Relaxed structures: Ga6P2AsSb3

In Ga6P2AsSb3, every Ga atom was replaced by B, Al or In. Each began in the structure of Ga6P2AsSb3, and the atoms and the lattice relaxed within its symmetry.

Ga6P2AsSb3 (P3m1), relaxed in r2SCAN:
{"group": "P3m1", "cell": {"a": 4.128, "c": 20.212}, "sites": [["As", "1a", 0, 0, 0.472], ["Ga", "1a", 0, 0, 0.3512], ["Ga", "1a", 0, 0, 0.8129], ["Ga", "1b", "1/3", "2/3", 0.5105], ["Ga", "1b", "1/3", "2/3", 0.9928], ["Ga", "1c", "2/3", "1/3", 0.1721], ["Ga", "1c", "2/3", "1/3", 0.6621], ["P", "1b", "1/3", "2/3", 0.6276], ["P", "1c", "2/3", "1/3", 0.7792], ["Sb", "1a", 0, 0, 0.9443], ["Sb", "1b", "1/3", "2/3", 0.1232], ["Sb", "1c", "2/3", "1/3", 0.3022]]}

Ga6P2AsSb3 (P3m1), relaxed in r2SCAN+rVV10:
{"group": "P3m1", "cell": {"a": 4.111, "c": 20.136}, "sites": [["As", "1a", 0, 0, 0.4722], ["Ga", "1a", 0, 0, 0.3513], ["Ga", "1a", 0, 0, 0.8127], ["Ga", "1b", "1/3", "2/3", 0.5105], ["Ga", "1b", "1/3", "2/3", 0.9928], ["Ga", "1c", "2/3", "1/3", 0.1722], ["Ga", "1c", "2/3", "1/3", 0.6619], ["P", "1b", "1/3", "2/3", 0.6277], ["P", "1c", "2/3", "1/3", 0.7793], ["Sb", "1a", 0, 0, 0.9441], ["Sb", "1b", "1/3", "2/3", 0.1231], ["Sb", "1c", "2/3", "1/3", 0.3022]]}

B6P2AsSb3 (P3m1), relaxed in PBEsol:
{"group": "P3m1", "cell": {"a": 3.487, "c": 17.083}, "sites": [["As", "1a", 0, 0, 0.4722], ["B", "1a", 0, 0, 0.3526], ["B", "1a", 0, 0, 0.8109], ["B", "1b", "1/3", "2/3", 0.5118], ["B", "1b", "1/3", "2/3", 0.9931], ["B", "1c", "2/3", "1/3", 0.1728], ["B", "1c", "2/3", "1/3", 0.6616], ["P", "1b", "1/3", "2/3", 0.6259], ["P", "1c", "2/3", "1/3", 0.7763], ["Sb", "1a", 0, 0, 0.9445], ["Sb", "1b", "1/3", "2/3", 0.1243], ["Sb", "1c", "2/3", "1/3", 0.3038]]}

B6P2AsSb3 (P3m1), relaxed in r2SCAN+rVV10:
{"group": "P3m1", "cell": {"a": 3.496, "c": 17.118}, "sites": [["As", "1a", 0, 0, 0.4718], ["B", "1a", 0, 0, 0.3523], ["B", "1a", 0, 0, 0.8114], ["B", "1b", "1/3", "2/3", 0.5115], ["B", "1b", "1/3", "2/3", 0.9932], ["B", "1c", "2/3", "1/3", 0.1727], ["B", "1c", "2/3", "1/3", 0.6617], ["P", "1b", "1/3", "2/3", 0.6256], ["P", "1c", "2/3", "1/3", 0.7764], ["Sb", "1a", 0, 0, 0.945], ["Sb", "1b", "1/3", "2/3", 0.1245], ["Sb", "1c", "2/3", "1/3", 0.3038]]}

Al6P2AsSb3 (P3m1), relaxed in PBEsol:
{"group": "P3m1", "cell": {"a": 4.131, "c": 20.31}, "sites": [["Al", "1a", 0, 0, 0.3528], ["Al", "1a", 0, 0, 0.8116], ["Al", "1b", "1/3", "2/3", 0.5115], ["Al", "1b", "1/3", "2/3", 0.9922], ["Al", "1c", "2/3", "1/3", 0.1724], ["Al", "1c", "2/3", "1/3", 0.6616], ["As", "1a", 0, 0, 0.4738], ["P", "1b", "1/3", "2/3", 0.6283], ["P", "1c", "2/3", "1/3", 0.7785], ["Sb", "1a", 0, 0, 0.9422], ["Sb", "1b", "1/3", "2/3", 0.1225], ["Sb", "1c", "2/3", "1/3", 0.3027]]}

Al6P2AsSb3 (P3m1), relaxed in r2SCAN+rVV10:
{"group": "P3m1", "cell": {"a": 4.131, "c": 20.312}, "sites": [["Al", "1a", 0, 0, 0.3526], ["Al", "1a", 0, 0, 0.812], ["Al", "1b", "1/3", "2/3", 0.5111], ["Al", "1b", "1/3", "2/3", 0.9924], ["Al", "1c", "2/3", "1/3", 0.1725], ["Al", "1c", "2/3", "1/3", 0.6617], ["As", "1a", 0, 0, 0.4734], ["P", "1b", "1/3", "2/3", 0.6279], ["P", "1c", "2/3", "1/3", 0.7785], ["Sb", "1a", 0, 0, 0.9426], ["Sb", "1b", "1/3", "2/3", 0.1226], ["Sb", "1c", "2/3", "1/3", 0.3027]]}

In6P2AsSb3 (P3m1), relaxed in PBEsol:
{"group": "P3m1", "cell": {"a": 4.408, "c": 21.631}, "sites": [["As", "1a", 0, 0, 0.4728], ["In", "1a", 0, 0, 0.3518], ["In", "1a", 0, 0, 0.8122], ["In", "1b", "1/3", "2/3", 0.511], ["In", "1b", "1/3", "2/3", 0.9926], ["In", "1c", "2/3", "1/3", 0.1724], ["In", "1c", "2/3", "1/3", 0.6613], ["P", "1b", "1/3", "2/3", 0.6289], ["P", "1c", "2/3", "1/3", 0.7799], ["Sb", "1a", 0, 0, 0.9432], ["Sb", "1b", "1/3", "2/3", 0.1223], ["Sb", "1c", "2/3", "1/3", 0.3016]]}

In6P2AsSb3 (P3m1), relaxed in r2SCAN+rVV10:
{"group": "P3m1", "cell": {"a": 4.409, "c": 21.662}, "sites": [["As", "1a", 0, 0, 0.4722], ["In", "1a", 0, 0, 0.3511], ["In", "1a", 0, 0, 0.8133], ["In", "1b", "1/3", "2/3", 0.5101], ["In", "1b", "1/3", "2/3", 0.9931], ["In", "1c", "2/3", "1/3", 0.1723], ["In", "1c", "2/3", "1/3", 0.6618], ["P", "1b", "1/3", "2/3", 0.6282], ["P", "1c", "2/3", "1/3", 0.78], ["Sb", "1a", 0, 0, 0.9438], ["Sb", "1b", "1/3", "2/3", 0.1226], ["Sb", "1c", "2/3", "1/3", 0.3015]]}

Al6P2AsSb3 (P3m1), held on the lattice of Ga6P2AsSb3, relaxed in r2SCAN:
{"group": "P3m1", "cell": {"a": 4.128, "c": 20.214}, "sites": [["Al", "1a", 0, 0, 0.3526], ["Al", "1a", 0, 0, 0.8118], ["Al", "1b", "1/3", "2/3", 0.5111], ["Al", "1b", "1/3", "2/3", 0.9922], ["Al", "1c", "2/3", "1/3", 0.1723], ["Al", "1c", "2/3", "1/3", 0.6616], ["As", "1a", 0, 0, 0.4736], ["P", "1b", "1/3", "2/3", 0.6281], ["P", "1c", "2/3", "1/3", 0.7786], ["Sb", "1a", 0, 0, 0.9426], ["Sb", "1b", "1/3", "2/3", 0.1227], ["Sb", "1c", "2/3", "1/3", 0.3028]]}

Al6P2AsSb3 (P3m1), held on the lattice of Ga6P2AsSb3, relaxed in PBEsol:
{"group": "P3m1", "cell": {"a": 4.115, "c": 20.17}, "sites": [["Al", "1a", 0, 0, 0.3529], ["Al", "1a", 0, 0, 0.8113], ["Al", "1b", "1/3", "2/3", 0.5114], ["Al", "1b", "1/3", "2/3", 0.992], ["Al", "1c", "2/3", "1/3", 0.1724], ["Al", "1c", "2/3", "1/3", 0.6615], ["As", "1a", 0, 0, 0.4741], ["P", "1b", "1/3", "2/3", 0.6286], ["P", "1c", "2/3", "1/3", 0.7786], ["Sb", "1a", 0, 0, 0.942], ["Sb", "1b", "1/3", "2/3", 0.1224], ["Sb", "1c", "2/3", "1/3", 0.3027]]}

Al6P2AsSb3 (P3m1), held on the lattice of Ga6P2AsSb3, relaxed in r2SCAN+rVV10:
{"group": "P3m1", "cell": {"a": 4.112, "c": 20.136}, "sites": [["Al", "1a", 0, 0, 0.3527], ["Al", "1a", 0, 0, 0.8117], ["Al", "1b", "1/3", "2/3", 0.5111], ["Al", "1b", "1/3", "2/3", 0.9922], ["Al", "1c", "2/3", "1/3", 0.1724], ["Al", "1c", "2/3", "1/3", 0.6615], ["As", "1a", 0, 0, 0.4738], ["P", "1b", "1/3", "2/3", 0.6282], ["P", "1c", "2/3", "1/3", 0.7787], ["Sb", "1a", 0, 0, 0.9424], ["Sb", "1b", "1/3", "2/3", 0.1226], ["Sb", "1c", "2/3", "1/3", 0.3027]]}
